Relaxed structures: WVC2

Biaxial strain was applied to WVC2 in the (100) plane. Positive strain is tensile. Indices refer to the conventional cell of the ordered crystal (Pmm2). On the hexagonal axes of the simpler crystal in which V and W aren't told apart, (100) is of the type {0001}. The atoms and the rest of the lattice relaxed, so that the only stress is the imposed one.

WVC2 (Pmm2), -0.75% biaxial strain in the (100) plane, relaxed in PBE (VASP):
{"group": "Pmm2", "cell": {"a": 2.786, "b": 2.859, "c": 4.943}, "sites": [["C", "1a", 0, 0, 0.6731], ["C", "1b", 0, 0.5, 0.161], ["V", "1c", 0.5, 0, 0.0021], ["W", "1d", 0.5, 0.5, 0.4972]]}

WVC2 (Pmm2), -1.5% biaxial strain in the (100) plane, relaxed in PBE (VASP):
{"group": "Pmm2", "cell": {"a": 2.795, "b": 2.837, "c": 4.906}, "sites": [["C", "1a", 0, 0, 0.6737], ["C", "1b", 0, 0.5, 0.1604], ["V", "1c", 0.5, 0, 0.0019], ["W", "1d", 0.5, 0.5, 0.4973]]}

WVC2 (Pmm2), -2.25% biaxial strain in the (100) plane, relaxed in PBE (VASP):
{"group": "Pmm2", "cell": {"a": 2.804, "b": 2.816, "c": 4.869}, "sites": [["C", "1a", 0, 0, 0.6744], ["C", "1b", 0, 0.5, 0.1598], ["V", "1c", 0.5, 0, 0.0018], ["W", "1d", 0.5, 0.5, 0.4974]]}

WVC2 (Pmm2), -2.25% biaxial strain in the (100) plane, other dimensions held, relaxed in PBE (VASP):
{"group": "Pmm2", "cell": {"a": 2.778, "b": 2.816, "c": 4.869}, "sites": [["C", "1a", 0, 0, 0.6747], ["C", "1b", 0, 0.5, 0.1594], ["V", "1c", 0.5, 0, 0.0019], ["W", "1d", 0.5, 0.5, 0.4974]]}
